AlGeS3 (P-31m)

AlGeS3 was modelled from InGeS3 (P-31m) by replacing In by Al.

The geometry is from r2SCAN+D3(BJ) (VASP, 500 eV cutoff) under symmetry constraints. Values from the hybrid HSE06+D3(BJ) (VASP) and rev-vdW-DF2 (VASP) follow a separate relaxation.

Computing times, on virtual CPUs of a shared Intel Xeon server
Method | k-points | One run
r2SCAN+D3(BJ) (VASP) | 4×4×4 | 3 min on 1 CPU
rev-vdW-DF2 (VASP) | 4×4×4 | 2.2 min on 1 CPU
Hartree-Fock (VASP) | 3×3×2 | 6.3 min on 4 CPUs
HSE06+D3(BJ) (VASP) | 3×3×3 | 4 min on 16 CPUs
One run is the wall time to compute the 10-atom cell from scratch, at fixed geometry with those k-points, plus any analysis of its bands, orbitals and charges, which differs between methods. Semilocal runs correct the energies, forces and stresses of HSE06+D3(BJ) (VASP) for a coarse k-mesh, and a single run's time leaves them out.

The formation energy's elemental references include the S8 molecule. HSE06+D3(BJ) (VASP): In tests on layered crystals, this functional made a layer's own lattice about 1% too small, and put the layers about 3% too close. The HSE06+D3(BJ) k-mesh is coarse, which can put its gap about 0.05 eV off.

data_AlGeS3
_symmetry_space_group_name_H-M 'P-31m'
_symmetry_Int_Tables_number 162
_cell_length_a 6.021
_cell_length_b 6.021
_cell_length_c 6.384
_cell_angle_alpha 90
_cell_angle_beta 90
_cell_angle_gamma 120
loop_
_atom_site_label
_atom_site_fract_x
_atom_site_fract_y
_atom_site_fract_z
S1 0 0.3639 0.2398
Ge1 0 0 0.1796
Al1 0.3333 0.6667 0

Band gap (eV): r2SCAN+D3(BJ) gives 1.95, HSE06+D3(BJ) gives 2.48, rev-vdW-DF2 gives 1.55
Formation energy (eV/atom): r2SCAN+D3(BJ) gives −0.814, HSE06+D3(BJ) gives −0.836, rev-vdW-DF2 gives −0.769
Volume per atom (Å³): r2SCAN+D3(BJ) gives 20.04, HSE06+D3(BJ) gives 19.18, rev-vdW-DF2 gives 20.27
Bulk modulus (GPa): r2SCAN+D3(BJ) gives 41, rev-vdW-DF2 gives 39
Harmonic-mean electron mass (m_e): r2SCAN+D3(BJ) gives 0.428
Harmonic-mean hole mass (m_e): r2SCAN+D3(BJ) gives 1.05, rev-vdW-DF2 gives 0.97

In r2SCAN+D3(BJ) the gap is indirect; the valence edge is mainly S p and Ge p; the conduction edge is mainly S p and Ge s. Hartree-Fock typically makes a semiconductor's gap 5.9 eV too wide. Hartree-Fock in the program VASP disagrees on the band gap, giving 8.69 eV.

At 0 K, rev-vdW-DF2 finds no imaginary vibration at the zone centre.